Relaxed structures: TaNb4N5

A uniaxial stress strained TaNb4N5 along [001]. Positive strain is tensile. Indices refer to the conventional cell of the ordered crystal (Cm). On the hexagonal axes of the simpler crystal in which Nb and Ta aren't told apart, [001] is of the type <10-13>. The atoms and the rest of the lattice relaxed, so that the only stress is the imposed one.

TaNb4N5 (Cm), -1% uniaxial strain along [001], relaxed in r2SCAN (VASP):
{"group": "Cm", "cell": {"a": 7.713, "b": 2.956, "c": 9.937, "beta": 107.74}, "sites": [["N", "2a", 0.0005, 0, 0.6663], ["N", "2a", 0.0999, 0.5, 0.0668], ["N", "2a", 0.2007, 0, 0.4682], ["N", "2a", 0.2989, 0.5, 0.8657], ["N", "2a", 0.4002, 0, 0.2665], ["Nb", "2a", 0.1, 0, 0.2333], ["Nb", "2a", 0.2997, 0, 0.0332], ["Nb", "2a", 0.3999, 0.5, 0.4327], ["Nb", "2a", 0.4996, 0, 0.8336], ["Ta", "2a", 0.2006, 0.5, 0.6337]]}

TaNb4N5 (Cm), -1% uniaxial strain along [001], relaxed in PBEsol (Quantum ESPRESSO):
{"group": "Cm", "cell": {"a": 7.659, "b": 2.938, "c": 9.868, "beta": 107.7}, "sites": [["N", "2a", 0.0005, 0, 0.6664], ["N", "2a", 0.1, 0.5, 0.0669], ["N", "2a", 0.2008, 0, 0.4681], ["N", "2a", 0.299, 0.5, 0.8658], ["N", "2a", 0.4003, 0, 0.2665], ["Nb", "2a", 0.0999, 0, 0.2332], ["Nb", "2a", 0.2997, 0, 0.0332], ["Nb", "2a", 0.3997, 0.5, 0.4326], ["Nb", "2a", 0.4997, 0, 0.8336], ["Ta", "2a", 0.2005, 0.5, 0.6336]]}

TaNb4N5 (Cm), -2% uniaxial strain along [001], relaxed in r2SCAN (VASP):
{"group": "Cm", "cell": {"a": 7.727, "b": 2.963, "c": 9.836, "beta": 107.66}, "sites": [["N", "2a", 0.0006, 0, 0.6664], ["N", "2a", 0.1001, 0.5, 0.0669], ["N", "2a", 0.2008, 0, 0.4682], ["N", "2a", 0.299, 0.5, 0.8658], ["N", "2a", 0.4003, 0, 0.2666], ["Nb", "2a", 0.0999, 0, 0.2332], ["Nb", "2a", 0.2996, 0, 0.0331], ["Nb", "2a", 0.3997, 0.5, 0.4326], ["Nb", "2a", 0.4996, 0, 0.8335], ["Ta", "2a", 0.2004, 0.5, 0.6336]]}

TaNb4N5 (Cm), -2% uniaxial strain along [001], relaxed in PBEsol (Quantum ESPRESSO):
{"group": "Cm", "cell": {"a": 7.672, "b": 2.946, "c": 9.768, "beta": 107.62}, "sites": [["N", "2a", 0.0006, 0, 0.6665], ["N", "2a", 0.1002, 0.5, 0.067], ["N", "2a", 0.2009, 0, 0.4681], ["N", "2a", 0.2991, 0.5, 0.866], ["N", "2a", 0.4004, 0, 0.2666], ["Nb", "2a", 0.0998, 0, 0.2331], ["Nb", "2a", 0.2996, 0, 0.0331], ["Nb", "2a", 0.3995, 0.5, 0.4324], ["Nb", "2a", 0.4996, 0, 0.8336], ["Ta", "2a", 0.2003, 0.5, 0.6335]]}

TaNb4N5 (Cm), -3% uniaxial strain along [001], relaxed in r2SCAN (VASP):
{"group": "Cm", "cell": {"a": 7.742, "b": 2.971, "c": 9.736, "beta": 107.59}, "sites": [["N", "2a", 0.0007, 0, 0.6666], ["N", "2a", 0.1003, 0.5, 0.0671], ["N", "2a", 0.2009, 0, 0.4683], ["N", "2a", 0.2991, 0.5, 0.866], ["N", "2a", 0.4005, 0, 0.2667], ["Nb", "2a", 0.0997, 0, 0.2331], ["Nb", "2a", 0.2995, 0, 0.033], ["Nb", "2a", 0.3996, 0.5, 0.4324], ["Nb", "2a", 0.4994, 0, 0.8334], ["Ta", "2a", 0.2002, 0.5, 0.6334]]}

TaNb4N5 (Cm), -3% uniaxial strain along [001], relaxed in PBEsol (Quantum ESPRESSO):
{"group": "Cm", "cell": {"a": 7.686, "b": 2.954, "c": 9.668, "beta": 107.54}, "sites": [["N", "2a", 0.0007, 0, 0.6667], ["N", "2a", 0.1004, 0.5, 0.0672], ["N", "2a", 0.201, 0, 0.4681], ["N", "2a", 0.2993, 0.5, 0.8662], ["N", "2a", 0.4006, 0, 0.2668], ["Nb", "2a", 0.0997, 0, 0.233], ["Nb", "2a", 0.2995, 0, 0.033], ["Nb", "2a", 0.3994, 0.5, 0.4323], ["Nb", "2a", 0.4994, 0, 0.8334], ["Ta", "2a", 0.2001, 0.5, 0.6333]]}

TaNb4N5 (Cm), -3% uniaxial strain along [001], other dimensions held, relaxed in r2SCAN (VASP):
{"group": "Cm", "cell": {"a": 7.678, "b": 2.95, "c": 9.736, "beta": 107.31}, "sites": [["N", "2a", 0.0006, 0, 0.6665], ["N", "2a", 0.1001, 0.5, 0.067], ["N", "2a", 0.2009, 0, 0.4681], ["N", "2a", 0.299, 0.5, 0.8659], ["N", "2a", 0.4004, 0, 0.2666], ["Nb", "2a", 0.0999, 0, 0.2332], ["Nb", "2a", 0.2996, 0, 0.0331], ["Nb", "2a", 0.3997, 0.5, 0.4325], ["Nb", "2a", 0.4995, 0, 0.8335], ["Ta", "2a", 0.2003, 0.5, 0.6335]]}

TaNb4N5 (Cm), -3% uniaxial strain along [001], other dimensions held, relaxed in PBEsol (Quantum ESPRESSO):
{"group": "Cm", "cell": {"a": 7.626, "b": 2.931, "c": 9.668, "beta": 107.27}, "sites": [["N", "2a", 0.0005, 0, 0.6666], ["N", "2a", 0.1002, 0.5, 0.067], ["N", "2a", 0.2009, 0, 0.468], ["N", "2a", 0.2991, 0.5, 0.8661], ["N", "2a", 0.4004, 0, 0.2666], ["Nb", "2a", 0.0998, 0, 0.2331], ["Nb", "2a", 0.2996, 0, 0.0331], ["Nb", "2a", 0.3996, 0.5, 0.4324], ["Nb", "2a", 0.4995, 0, 0.8336], ["Ta", "2a", 0.2002, 0.5, 0.6335]]}
